Relaxed structures: IrRhAl2

In IrRhAl2, every Rh atom was replaced by Co, Cu or Pt. Each began in the structure of IrRhAl2, and the atoms and the lattice relaxed within its symmetry.

IrRhAl2 (Fm-3m), relaxed in MS1 (VASP):
{"group": "Fm-3m", "cell": {"a": 5.964}, "sites": [["Al", "8c", 0.25, 0.25, 0.25], ["Ir", "4b", 0, 0, 0.5], ["Rh", "4a", 0, 0, 0]]}

IrRhAl2 (Fm-3m), relaxed in HSE06 (our DFT code):
{"group": "Fm-3m", "cell": {"a": 5.956}, "sites": [["Al", "8c", 0.25, 0.25, 0.25], ["Ir", "4b", 0, 0, 0.5], ["Rh", "4a", 0, 0, 0]]}

IrRhAl2 (Fm-3m), relaxed in HISS (our DFT code):
{"group": "Fm-3m", "cell": {"a": 5.932}, "sites": [["Al", "8c", 0.25, 0.25, 0.25], ["Ir", "4b", 0, 0, 0.5], ["Rh", "4a", 0, 0, 0]]}

IrRhAl2 (Fm-3m), relaxed in optB88-vdW (SIESTA):
{"group": "Fm-3m", "cell": {"a": 6.047}, "sites": [["Al", "8c", 0.25, 0.25, 0.25], ["Ir", "4b", 0, 0, 0.5], ["Rh", "4a", 0, 0, 0]]}

IrCoAl2 (Fm-3m), relaxed in r2SCAN (our DFT code):
{"group": "Fm-3m", "cell": {"a": 5.843}, "sites": [["Al", "8c", 0.25, 0.25, 0.25], ["Co", "4a", 0, 0, 0], ["Ir", "4b", 0, 0, 0.5]]}

IrCoAl2 (Fm-3m), relaxed in r2SCAN+rVV10 (our DFT code):
{"group": "Fm-3m", "cell": {"a": 5.831}, "sites": [["Al", "8c", 0.25, 0.25, 0.25], ["Co", "4a", 0, 0, 0], ["Ir", "4b", 0, 0, 0.5]]}

IrCoAl2 (Fm-3m), relaxed in MS1 (VASP):
{"group": "Fm-3m", "cell": {"a": 5.842}, "sites": [["Al", "8c", 0.25, 0.25, 0.25], ["Co", "4a", 0, 0, 0], ["Ir", "4b", 0, 0, 0.5]]}

IrCoAl2 (Fm-3m), relaxed in HSE06 (our DFT code):
{"group": "Fm-3m", "cell": {"a": 5.828}, "sites": [["Al", "8c", 0.25, 0.25, 0.25], ["Co", "4a", 0, 0, 0], ["Ir", "4b", 0, 0, 0.5]]}

IrCoAl2 (Fm-3m), relaxed in HISS (our DFT code):
{"group": "Fm-3m", "cell": {"a": 5.801}, "sites": [["Al", "8c", 0.25, 0.25, 0.25], ["Co", "4a", 0, 0, 0], ["Ir", "4b", 0, 0, 0.5]]}

IrCoAl2 (Fm-3m), relaxed in optB88-vdW (SIESTA):
{"group": "Fm-3m", "cell": {"a": 5.91}, "sites": [["Al", "8c", 0.25, 0.25, 0.25], ["Co", "4a", 0, 0, 0], ["Ir", "4b", 0, 0, 0.5]]}

IrCuAl2 (Fm-3m), relaxed in LDA (VASP):
{"group": "Fm-3m", "cell": {"a": 5.93}, "sites": [["Al", "8c", 0.25, 0.25, 0.25], ["Cu", "4a", 0, 0, 0], ["Ir", "4b", 0, 0, 0.5]]}

IrCuAl2 (Fm-3m), relaxed in r2SCAN+rVV10 (our DFT code):
{"group": "Fm-3m", "cell": {"a": 5.959}, "sites": [["Al", "8c", 0.25, 0.25, 0.25], ["Cu", "4a", 0, 0, 0], ["Ir", "4b", 0, 0, 0.5]]}

IrCuAl2 (Fm-3m), relaxed in MS1 (VASP):
{"group": "Fm-3m", "cell": {"a": 5.963}, "sites": [["Al", "8c", 0.25, 0.25, 0.25], ["Cu", "4a", 0, 0, 0], ["Ir", "4b", 0, 0, 0.5]]}

IrCuAl2 (Fm-3m), relaxed in HISS (our DFT code):
{"group": "Fm-3m", "cell": {"a": 5.962}, "sites": [["Al", "8c", 0.25, 0.25, 0.25], ["Cu", "4a", 0, 0, 0], ["Ir", "4b", 0, 0, 0.5]]}

IrCuAl2 (Fm-3m), relaxed in optB88-vdW (SIESTA):
{"group": "Fm-3m", "cell": {"a": 6.035}, "sites": [["Al", "8c", 0.25, 0.25, 0.25], ["Cu", "4a", 0, 0, 0], ["Ir", "4b", 0, 0, 0.5]]}

IrPtAl2 (Fm-3m), unstable to distortion according to a learned potential, relaxed in LDA (VASP):
{"group": "Fm-3m", "cell": {"a": 6.03}, "sites": [["Al", "8c", 0.25, 0.25, 0.25], ["Ir", "4b", 0, 0, 0.5], ["Pt", "4a", 0, 0, 0]]}

IrPtAl2 (Fm-3m), unstable to distortion according to a learned potential, relaxed in r2SCAN+rVV10 (our DFT code):
{"group": "Fm-3m", "cell": {"a": 6.052}, "sites": [["Al", "8c", 0.25, 0.25, 0.25], ["Ir", "4b", 0, 0, 0.5], ["Pt", "4a", 0, 0, 0]]}

IrPtAl2 (Fm-3m), unstable to distortion according to a learned potential, relaxed in MS1 (VASP):
{"group": "Fm-3m", "cell": {"a": 6.047}, "sites": [["Al", "8c", 0.25, 0.25, 0.25], ["Ir", "4b", 0, 0, 0.5], ["Pt", "4a", 0, 0, 0]]}

IrPtAl2 (Fm-3m), unstable to distortion according to a learned potential, relaxed in HSE06 (our DFT code):
{"group": "Fm-3m", "cell": {"a": 6.057}, "sites": [["Al", "8c", 0.25, 0.25, 0.25], ["Ir", "4b", 0, 0, 0.5], ["Pt", "4a", 0, 0, 0]]}

IrPtAl2 (Fm-3m), unstable to distortion according to a learned potential, relaxed in HISS (our DFT code):
{"group": "Fm-3m", "cell": {"a": 6.035}, "sites": [["Al", "8c", 0.25, 0.25, 0.25], ["Ir", "4b", 0, 0, 0.5], ["Pt", "4a", 0, 0, 0]]}

IrPtAl2 (Fm-3m), unstable to distortion according to a learned potential, relaxed in optB88-vdW (SIESTA):
{"group": "Fm-3m", "cell": {"a": 6.141}, "sites": [["Al", "8c", 0.25, 0.25, 0.25], ["Ir", "4b", 0, 0, 0.5], ["Pt", "4a", 0, 0, 0]]}

IrCoAl2 (Fm-3m), held on the lattice of IrRhAl2, spin-polarized, relaxed in r2SCAN (our DFT code):
{"group": "Fm-3m", "cell": {"a": 5.972}, "sites": [["Al", "8c", 0.25, 0.25, 0.25], ["Co", "4a", 0, 0, 0], ["Ir", "4b", 0, 0, 0.5]]}

IrCoAl2 (Fm-3m), held on the lattice of IrRhAl2, spin-polarized, relaxed in PBEsol (our DFT code):
{"group": "Fm-3m", "cell": {"a": 5.963}, "sites": [["Al", "8c", 0.25, 0.25, 0.25], ["Co", "4a", 0, 0, 0], ["Ir", "4b", 0, 0, 0.5]]}

IrCoAl2 (Fm-3m), held on the lattice of IrRhAl2, spin-polarized, relaxed in LDA (VASP):
{"group": "Fm-3m", "cell": {"a": 5.933}, "sites": [["Al", "8c", 0.25, 0.25, 0.25], ["Co", "4a", 0, 0, 0], ["Ir", "4b", 0, 0, 0.5]]}

IrCoAl2 (Fm-3m), held on the lattice of IrRhAl2, spin-polarized, relaxed in r2SCAN+rVV10 (our DFT code):
{"group": "Fm-3m", "cell": {"a": 5.959}, "sites": [["Al", "8c", 0.25, 0.25, 0.25], ["Co", "4a", 0, 0, 0], ["Ir", "4b", 0, 0, 0.5]]}

IrCoAl2 (Fm-3m), held on the lattice of IrRhAl2, spin-polarized, relaxed in MS1 (VASP):
{"group": "Fm-3m", "cell": {"a": 5.964}, "sites": [["Al", "8c", 0.25, 0.25, 0.25], ["Co", "4a", 0, 0, 0], ["Ir", "4b", 0, 0, 0.5]]}

IrCoAl2 (Fm-3m), held on the lattice of IrRhAl2, spin-polarized, relaxed in HSE06 (our DFT code):
{"group": "Fm-3m", "cell": {"a": 5.956}, "sites": [["Al", "8c", 0.25, 0.25, 0.25], ["Co", "4a", 0, 0, 0], ["Ir", "4b", 0, 0, 0.5]]}

IrCoAl2 (Fm-3m), held on the lattice of IrRhAl2, spin-polarized, relaxed in HISS (our DFT code):
{"group": "Fm-3m", "cell": {"a": 5.932}, "sites": [["Al", "8c", 0.25, 0.25, 0.25], ["Co", "4a", 0, 0, 0], ["Ir", "4b", 0, 0, 0.5]]}

IrCoAl2 (Fm-3m), held on the lattice of IrRhAl2, spin-polarized, relaxed in optB88-vdW (SIESTA):
{"group": "Fm-3m", "cell": {"a": 6.047}, "sites": [["Al", "8c", 0.25, 0.25, 0.25], ["Co", "4a", 0, 0, 0], ["Ir", "4b", 0, 0, 0.5]]}
